Computed properties of Zn2MnO3 (P-3m1)

This crystal was derived from Ca2MnO3 (P-3m1) by replacing Ca by Ba, then replacing Ba by Zn.

How was it computed?
The geometry is from r2SCAN (VASP, 520 eV cutoff) under symmetry constraints. Single-point runs followed with the hybrid HSE06 (VASP). Values from PBEsol (Quantum ESPRESSO) and the machine-learned potential PET-OMat-S follow a separate relaxation.

Computing times, on virtual CPUs of a shared Intel Xeon server
Method | k-points | One run
r2SCAN (VASP) | 15×15×5 | not given
PBEsol (Quantum ESPRESSO) | 15×15×5 | 90 s on 8 CPUs
HSE06 (VASP) | 8×8×3 | not given
PET-OMat-S | n/a | under 1 s on 1 CPU
PBEsol+DMFT (w2dynamics) | 16×16×6 | not given
One run is the wall time to compute the 6-atom cell from scratch, at fixed geometry with those k-points, plus any analysis of its bands, orbitals and charges, which differs between methods. DMFT's k-points and times are for primitive cells, which can have fewer atoms, and one run covers its bands and all the iterations of its loop.

The formation energy's elemental references include antiferromagnetic fcc Mn. The density of states is a broadened average over interpolated bands, and can be 20% or more from the value at the Fermi level itself. The spins were started parallel, and another order may lie lower.

Where are the atoms?
The crystal is trigonal (P-3m1). Its primitive cell in POSCAR format:
Zn2MnO3
1.0
3.0685 0 0
-1.5343 2.6574 0
0 0 7.4792
O Zn Mn
3 2 1
Direct
0 0 0.5
0.3333 0.6667 0.8264
0.6667 0.3333 0.1736
0.3333 0.6667 0.3368
0.6667 0.3333 0.6632
0 0 0

What is known of its stability?
At 0 K, PET-OMat-S finds no imaginary vibration in a supercell of 24 atoms.

What does the calculation predict?
Property | Method and value
Band gap (eV) | r2SCAN gives 0.18, HSE06 gives 1.56, PBEsol gives 0.00
Formation energy (eV/atom) | r2SCAN gives −1.667, PBEsol gives −1.308
Spin moment per atom (μB) | r2SCAN gives 0.83, HSE06 gives 0.83, PBEsol gives 0.83
Volume per atom (Å³) | r2SCAN gives 10.16, PBEsol gives 10.05, PET-OMat-S gives 10.64
Bulk modulus (GPa) | PET-OMat-S gives 158
Density of states at E_F (states/eV per atom) | PBEsol gives 0.20

The r2SCAN gap is so narrow that the bands may be crossed or inverted. Dynamical mean-field theory (PBEsol+DMFT in w2dynamics; U = 6.8 eV and J = 0.76 eV on Mn d; a static U of 8 eV on O p) describes the paramagnet at 600 K. Such results depend on U and J, and a gap is typically 0.6 eV off. The paramagnet is an insulator, whose gap is set by a wide band with few states. It has a gap of about 2.4 eV and unscreened d moments of up to 4.8 μB.